Relaxed structures: NbNi5

In NbNi5, one Nb atom in 4 was replaced by V, Mo or W. All runs used one cell of 24 atoms, in which the atoms and the lattice relaxed.

NbNi5 (F-43m), relaxed in SG4 (VASP):
{"group": "F-43m", "cell": {"a": 6.514}, "sites": [["Nb", "4a", 0, 0, 0], ["Ni", "4c", 0.25, 0.25, 0.25], ["Ni", "16e", 0.1244, 0.1244, 0.6244]]}

NbNi5 (F-43m), relaxed in HSE06 (our DFT code):
{"group": "F-43m", "cell": {"a": 6.516}, "sites": [["Nb", "4a", 0, 0, 0], ["Ni", "4c", 0.25, 0.25, 0.25], ["Ni", "16e", 0.1245, 0.1245, 0.6245]]}

NbNi5 (F-43m), relaxed in HISS (our DFT code):
{"group": "F-43m", "cell": {"a": 6.487}, "sites": [["Nb", "4a", 0, 0, 0], ["Ni", "4c", 0.25, 0.25, 0.25], ["Ni", "16e", 0.1245, 0.1245, 0.6245]]}

V substituting for Nb in NbNi5 (F-43m), 1 in 4, relaxed in r2SCAN (our DFT code):
{"group": "P-43m", "cell": {"a": 6.504}, "sites": [["Nb", "3c", 0, 0.5, 0.5], ["Ni", "4e", 0.2476, 0.2476, 0.2476], ["Ni", "4e", 0.3752, 0.3752, 0.6248], ["Ni", "12i", 0.1232, 0.1232, 0.6267], ["V", "1a", 0, 0, 0]]}

V substituting for Nb in NbNi5 (F-43m), 1 in 4, relaxed in PBEsol (our DFT code):
{"group": "P-43m", "cell": {"a": 6.485}, "sites": [["Nb", "3c", 0, 0.5, 0.5], ["Ni", "4e", 0.2477, 0.2477, 0.2477], ["Ni", "4e", 0.3752, 0.3752, 0.6248], ["Ni", "12i", 0.1233, 0.1233, 0.6266], ["V", "1a", 0, 0, 0]]}

V substituting for Nb in NbNi5 (F-43m), 1 in 4, relaxed in SG4 (VASP):
{"group": "P-43m", "cell": {"a": 6.49}, "sites": [["Nb", "3c", 0, 0.5, 0.5], ["Ni", "4e", 0.2479, 0.2479, 0.2479], ["Ni", "4e", 0.3752, 0.3752, 0.6248], ["Ni", "12i", 0.1234, 0.1234, 0.6265], ["V", "1a", 0, 0, 0]]}

V substituting for Nb in NbNi5 (F-43m), 1 in 4, relaxed in r2SCAN+rVV10 (our DFT code):
{"group": "P-43m", "cell": {"a": 6.484}, "sites": [["Nb", "3c", 0, 0.5, 0.5], ["Ni", "4e", 0.2476, 0.2476, 0.2476], ["Ni", "4e", 0.3752, 0.3752, 0.6248], ["Ni", "12i", 0.1232, 0.1232, 0.6267], ["V", "1a", 0, 0, 0]]}

V substituting for Nb in NbNi5 (F-43m), 1 in 4, relaxed in HSE06 (our DFT code):
{"group": "P-43m", "cell": {"a": 6.491}, "sites": [["Nb", "3c", 0, 0.5, 0.5], ["Ni", "4e", 0.2481, 0.2481, 0.2481], ["Ni", "4e", 0.375, 0.375, 0.625], ["Ni", "12i", 0.1234, 0.1234, 0.6268], ["V", "1a", 0, 0, 0]]}

V substituting for Nb in NbNi5 (F-43m), 1 in 4, relaxed in HISS (our DFT code):
{"group": "P-43m", "cell": {"a": 6.461}, "sites": [["Nb", "3c", 0, 0.5, 0.5], ["Ni", "4e", 0.2481, 0.2481, 0.2481], ["Ni", "4e", 0.375, 0.375, 0.625], ["Ni", "12i", 0.1233, 0.1233, 0.6269], ["V", "1a", 0, 0, 0]]}

Mo substituting for Nb in NbNi5 (F-43m), 1 in 4, relaxed in r2SCAN (our DFT code):
{"group": "P-43m", "cell": {"a": 6.514}, "sites": [["Mo", "1a", 0, 0, 0], ["Nb", "3c", 0, 0.5, 0.5], ["Ni", "4e", 0.2468, 0.2468, 0.2468], ["Ni", "4e", 0.3754, 0.3754, 0.6246], ["Ni", "12i", 0.1239, 0.1239, 0.6257]]}

Mo substituting for Nb in NbNi5 (F-43m), 1 in 4, relaxed in PBEsol (our DFT code):
{"group": "P-43m", "cell": {"a": 6.495}, "sites": [["Mo", "1a", 0, 0, 0], ["Nb", "3c", 0, 0.5, 0.5], ["Ni", "4e", 0.2469, 0.2469, 0.2469], ["Ni", "4e", 0.3754, 0.3754, 0.6247], ["Ni", "12i", 0.1239, 0.1239, 0.6258]]}

Mo substituting for Nb in NbNi5 (F-43m), 1 in 4, relaxed in SG4 (VASP):
{"group": "P-43m", "cell": {"a": 6.499}, "sites": [["Mo", "1a", 0, 0, 0], ["Nb", "3c", 0, 0.5, 0.5], ["Ni", "4e", 0.247, 0.247, 0.247], ["Ni", "4e", 0.3753, 0.3753, 0.6247], ["Ni", "12i", 0.1239, 0.1239, 0.6258]]}

Mo substituting for Nb in NbNi5 (F-43m), 1 in 4, relaxed in r2SCAN+rVV10 (our DFT code):
{"group": "P-43m", "cell": {"a": 6.494}, "sites": [["Mo", "1a", 0, 0, 0], ["Nb", "3c", 0, 0.5, 0.5], ["Ni", "4e", 0.2469, 0.2469, 0.2469], ["Ni", "4e", 0.3754, 0.3754, 0.6246], ["Ni", "12i", 0.1239, 0.1239, 0.6257]]}

Mo substituting for Nb in NbNi5 (F-43m), 1 in 4, relaxed in HSE06 (our DFT code):
{"group": "P-43m", "cell": {"a": 6.5}, "sites": [["Mo", "1a", 0, 0, 0], ["Nb", "3c", 0, 0.5, 0.5], ["Ni", "4e", 0.2467, 0.2467, 0.2467], ["Ni", "4e", 0.3753, 0.3753, 0.6247], ["Ni", "12i", 0.1241, 0.1241, 0.6257]]}

Mo substituting for Nb in NbNi5 (F-43m), 1 in 4, relaxed in HISS (our DFT code):
{"group": "P-43m", "cell": {"a": 6.47}, "sites": [["Mo", "1a", 0, 0, 0], ["Nb", "3c", 0, 0.5, 0.5], ["Ni", "4e", 0.2467, 0.2467, 0.2467], ["Ni", "4e", 0.3753, 0.3753, 0.6247], ["Ni", "12i", 0.1241, 0.1241, 0.6257]]}

W substituting for Nb in NbNi5 (F-43m), 1 in 4, relaxed in r2SCAN (our DFT code):
{"group": "P-43m", "cell": {"a": 6.512}, "sites": [["Nb", "3c", 0, 0.5, 0.5], ["Ni", "4e", 0.2459, 0.2459, 0.2459], ["Ni", "4e", 0.3754, 0.3754, 0.6246], ["Ni", "12i", 0.1236, 0.1236, 0.6263], ["W", "1a", 0, 0, 0]]}

W substituting for Nb in NbNi5 (F-43m), 1 in 4, relaxed in PBEsol (our DFT code):
{"group": "P-43m", "cell": {"a": 6.494}, "sites": [["Nb", "3c", 0, 0.5, 0.5], ["Ni", "4e", 0.2462, 0.2462, 0.2462], ["Ni", "4e", 0.3753, 0.3753, 0.6247], ["Ni", "12i", 0.1236, 0.1236, 0.6262], ["W", "1a", 0, 0, 0]]}

W substituting for Nb in NbNi5 (F-43m), 1 in 4, relaxed in SG4 (VASP):
{"group": "P-43m", "cell": {"a": 6.498}, "sites": [["Nb", "3c", 0, 0.5, 0.5], ["Ni", "4e", 0.2463, 0.2463, 0.2463], ["Ni", "4e", 0.3753, 0.3753, 0.6247], ["Ni", "12i", 0.1237, 0.1237, 0.6262], ["W", "1a", 0, 0, 0]]}

W substituting for Nb in NbNi5 (F-43m), 1 in 4, relaxed in r2SCAN+rVV10 (our DFT code):
{"group": "P-43m", "cell": {"a": 6.492}, "sites": [["Nb", "3c", 0, 0.5, 0.5], ["Ni", "4e", 0.2461, 0.2461, 0.2461], ["Ni", "4e", 0.3754, 0.3754, 0.6246], ["Ni", "12i", 0.1236, 0.1236, 0.6263], ["W", "1a", 0, 0, 0]]}

W substituting for Nb in NbNi5 (F-43m), 1 in 4, relaxed in HSE06 (our DFT code):
{"group": "P-43m", "cell": {"a": 6.499}, "sites": [["Nb", "3c", 0, 0.5, 0.5], ["Ni", "4e", 0.246, 0.246, 0.246], ["Ni", "4e", 0.3752, 0.3752, 0.6248], ["Ni", "12i", 0.1238, 0.1238, 0.6262], ["W", "1a", 0, 0, 0]]}

W substituting for Nb in NbNi5 (F-43m), 1 in 4, relaxed in HISS (our DFT code):
{"group": "P-43m", "cell": {"a": 6.468}, "sites": [["Nb", "3c", 0, 0.5, 0.5], ["Ni", "4e", 0.246, 0.246, 0.246], ["Ni", "4e", 0.3752, 0.3752, 0.6248], ["Ni", "12i", 0.1238, 0.1238, 0.6262], ["W", "1a", 0, 0, 0]]}
